Relaxed structures: La2Au3AgAl4

In La2Au3AgAl4, a fraction x of the Ag atoms was replaced by Cu. Every composition used one cell of 20 atoms with 2 of these sites, and the atoms and the lattice relaxed.

La2Au3AgAl4 (P-4m2), relaxed in r2SCAN (our DFT code):
{"group": "P-4m2", "cell": {"a": 4.459, "c": 10.502}, "sites": [["Ag", "1a", 0, 0, 0], ["Al", "1c", 0.5, 0.5, 0.5], ["Al", "1d", 0, 0, 0.5], ["Al", "2g", 0, 0.5, 0.13], ["Au", "1b", 0.5, 0.5, 0], ["Au", "2g", 0, 0.5, 0.372], ["La", "2g", 0, 0.5, 0.7497]]}

La2Au3AgAl4 (P-4m2), relaxed in PBEsol (our DFT code):
{"group": "P-4m2", "cell": {"a": 4.429, "c": 10.402}, "sites": [["Ag", "1a", 0, 0, 0], ["Al", "1c", 0.5, 0.5, 0.5], ["Al", "1d", 0, 0, 0.5], ["Al", "2g", 0, 0.5, 0.1301], ["Au", "1b", 0.5, 0.5, 0], ["Au", "2g", 0, 0.5, 0.3718], ["La", "2g", 0, 0.5, 0.7499]]}

La2Au3AgAl4 (P-4m2), relaxed in GAM (VASP):
{"group": "P-4m2", "cell": {"a": 4.423, "c": 10.86}, "sites": [["Ag", "1a", 0, 0, 0], ["Al", "1c", 0.5, 0.5, 0.5], ["Al", "1d", 0, 0, 0.5], ["Al", "2g", 0, 0.5, 0.1354], ["Au", "1b", 0.5, 0.5, 0], ["Au", "2g", 0, 0.5, 0.3683], ["La", "2g", 0, 0.5, 0.7448]]}

La2Au3AgAl4 (P-4m2), relaxed in r2SCAN+SOC (our DFT code):
{"group": "P-4m2", "cell": {"a": 4.45, "c": 10.481}, "sites": [["Ag", "1a", 0, 0, 0], ["Al", "1c", 0.5, 0.5, 0.5], ["Al", "1d", 0, 0, 0.5], ["Al", "2g", 0, 0.5, 0.1296], ["Au", "1b", 0.5, 0.5, 0], ["Au", "2g", 0, 0.5, 0.3717], ["La", "2g", 0, 0.5, 0.749]]}

La2Au3AgAl4 (P-4m2), relaxed in HSE06 (our DFT code):
{"group": "P-4m2", "cell": {"a": 4.465, "c": 10.492}, "sites": [["Ag", "1a", 0, 0, 0], ["Al", "1c", 0.5, 0.5, 0.5], ["Al", "1d", 0, 0, 0.5], ["Al", "2g", 0, 0.5, 0.1303], ["Au", "1b", 0.5, 0.5, 0], ["Au", "2g", 0, 0.5, 0.3725], ["La", "2g", 0, 0.5, 0.7488]]}

La4Au6CuAgAl8 (I-42m), relaxed in PBEsol (our DFT code):
{"group": "I-42m", "cell": {"a": 6.238, "c": 20.691}, "sites": [["Ag", "2b", 0, 0, 0.5], ["Al", "4d", 0, 0.5, 0.25], ["Al", "4e", 0, 0, 0.2494], ["Al", "8i", 0.2372, 0.2372, 0.9368], ["Au", "4c", 0, 0.5, 0], ["Au", "8i", 0.249, 0.249, 0.3151], ["Cu", "2a", 0, 0, 0], ["La", "8i", 0.249, 0.249, 0.6238]]}

La4Au6CuAgAl8 (I-42m), relaxed in GAM (VASP):
{"group": "I-42m", "cell": {"a": 6.262, "c": 21.342}, "sites": [["Ag", "2b", 0, 0, 0.5], ["Al", "4d", 0, 0.5, 0.25], ["Al", "4e", 0, 0, 0.2485], ["Al", "8i", 0.2362, 0.2362, 0.9353], ["Au", "4c", 0, 0.5, 0], ["Au", "8i", 0.2475, 0.2475, 0.3169], ["Cu", "2a", 0, 0, 0], ["La", "8i", 0.2499, 0.2499, 0.6257]]}

La4Au6CuAgAl8 (I-42m), relaxed in r2SCAN+SOC (our DFT code):
{"group": "I-42m", "cell": {"a": 6.263, "c": 20.866}, "sites": [["Ag", "2b", 0, 0, 0.5], ["Al", "4d", 0, 0.5, 0.25], ["Al", "4e", 0, 0, 0.2497], ["Al", "8i", 0.2366, 0.2366, 0.9371], ["Au", "4c", 0, 0.5, 0], ["Au", "8i", 0.2493, 0.2493, 0.3151], ["Cu", "2a", 0, 0, 0], ["La", "8i", 0.2494, 0.2494, 0.6243]]}

La4Au6CuAgAl8 (I-42m), relaxed in HSE06 (our DFT code):
{"group": "I-42m", "cell": {"a": 6.288, "c": 20.881}, "sites": [["Ag", "2b", 0, 0, 0.5], ["Al", "4d", 0, 0.5, 0.25], ["Al", "4e", 0, 0, 0.2494], ["Al", "8i", 0.2364, 0.2364, 0.9366], ["Au", "4c", 0, 0.5, 0], ["Au", "8i", 0.2489, 0.2489, 0.3147], ["Cu", "2a", 0, 0, 0], ["La", "8i", 0.2495, 0.2495, 0.6246]]}

La2Au3CuAl4 (P-4m2), relaxed in r2SCAN (our DFT code):
{"group": "P-4m2", "cell": {"a": 4.419, "c": 10.415}, "sites": [["Al", "1c", 0.5, 0.5, 0.5], ["Al", "1d", 0, 0, 0.5], ["Al", "2g", 0, 0.5, 0.1226], ["Au", "1b", 0.5, 0.5, 0], ["Au", "2g", 0, 0.5, 0.3685], ["Cu", "1a", 0, 0, 0], ["La", "2g", 0, 0.5, 0.7553]]}

La2Au3CuAl4 (P-4m2), relaxed in PBEsol (our DFT code):
{"group": "P-4m2", "cell": {"a": 4.393, "c": 10.307}, "sites": [["Al", "1c", 0.5, 0.5, 0.5], ["Al", "1d", 0, 0, 0.5], ["Al", "2g", 0, 0.5, 0.1233], ["Au", "1b", 0.5, 0.5, 0], ["Au", "2g", 0, 0.5, 0.3683], ["Cu", "1a", 0, 0, 0], ["La", "2g", 0, 0.5, 0.7556]]}

La2Au3CuAl4 (P-4m2), relaxed in GAM (VASP):
{"group": "P-4m2", "cell": {"a": 4.423, "c": 10.548}, "sites": [["Al", "1c", 0.5, 0.5, 0.5], ["Al", "1d", 0, 0, 0.5], ["Al", "2g", 0, 0.5, 0.124], ["Au", "1b", 0.5, 0.5, 0], ["Au", "2g", 0, 0.5, 0.3641], ["Cu", "1a", 0, 0, 0], ["La", "2g", 0, 0.5, 0.7529]]}

La2Au3CuAl4 (P-4m2), relaxed in r2SCAN+SOC (our DFT code):
{"group": "P-4m2", "cell": {"a": 4.408, "c": 10.401}, "sites": [["Al", "1c", 0.5, 0.5, 0.5], ["Al", "1d", 0, 0, 0.5], ["Al", "2g", 0, 0.5, 0.1226], ["Au", "1b", 0.5, 0.5, 0], ["Au", "2g", 0, 0.5, 0.3683], ["Cu", "1a", 0, 0, 0], ["La", "2g", 0, 0.5, 0.7544]]}

La2Au3CuAl4 (P-4m2), relaxed in HSE06 (our DFT code):
{"group": "P-4m2", "cell": {"a": 4.427, "c": 10.41}, "sites": [["Al", "1c", 0.5, 0.5, 0.5], ["Al", "1d", 0, 0, 0.5], ["Al", "2g", 0, 0.5, 0.1234], ["Au", "1b", 0.5, 0.5, 0], ["Au", "2g", 0, 0.5, 0.3691], ["Cu", "1a", 0, 0, 0], ["La", "2g", 0, 0.5, 0.7534]]}
